Relaxed structures: W2Mo2S5Se3

One point defect at a time was put into W2Mo2S5Se3: Mo vacancy (site 1 of 2); W-on-Mo antisite (site 1 of 2). The perfect cell has 36 atoms. Its lattice was held, and the atoms relaxed.

A neutral Mo vacancy (site 1 of 2) in W2Mo2S5Se3 (P3m1), 36-atom cell, spin-polarized, relaxed in PBE+D3(BJ) (VASP):
{"group": "P31m", "cell": {"a": 5.539, "c": 24.676}, "sites": [["Mo", "2b", "1/3", "2/3", 0.8778], ["Mo", "3c", 0, 0.3335, 0.1199], ["S", "1a", 0, 0, 0.0571], ["S", "1a", 0, 0, 0.1826], ["S", "1a", 0, 0, 0.5638], ["S", "2b", "1/3", "2/3", 0.057], ["S", "2b", "1/3", "2/3", 0.1827], ["S", "2b", "1/3", "2/3", 0.5638], ["S", "3c", 0, 0.3503, 0.9402], ["S", "3c", 0, 0.3513, 0.815], ["Se", "1a", 0, 0, 0.6966], ["Se", "2b", "1/3", "2/3", 0.6966], ["Se", "3c", 0, 0.3333, 0.3038], ["Se", "3c", 0, 0.3333, 0.4432], ["W", "1a", 0, 0, 0.3735], ["W", "2b", "1/3", "2/3", 0.3735], ["W", "3c", 0, 0.3336, 0.6264]]}

A neutral W-on-Mo antisite (site 1 of 2) in W2Mo2S5Se3 (P3m1), 36-atom cell, relaxed in PBE+D3(BJ) (VASP):
{"group": "P31m", "cell": {"a": 5.539, "c": 24.676}, "sites": [["Mo", "2b", "1/3", "2/3", 0.878], ["Mo", "3c", 0, 0.3333, 0.1213], ["S", "1a", 0, 0, 0.0586], ["S", "1a", 0, 0, 0.1841], ["S", "1a", 0, 0, 0.5625], ["S", "2b", "1/3", "2/3", 0.0586], ["S", "2b", "1/3", "2/3", 0.1841], ["S", "2b", "1/3", "2/3", 0.5625], ["S", "3c", 0, 0.3328, 0.8151], ["S", "3c", 0, 0.3328, 0.9409], ["Se", "1a", 0, 0, 0.6952], ["Se", "2b", "1/3", "2/3", 0.6952], ["Se", "3c", 0, "1/3", 0.3034], ["Se", "3c", 0, "1/3", 0.4427], ["W", "1a", 0, 0, 0.373], ["W", "1a", 0, 0, 0.878], ["W", "2b", "1/3", "2/3", 0.373], ["W", "3c", 0, 0.3333, 0.6252]]}
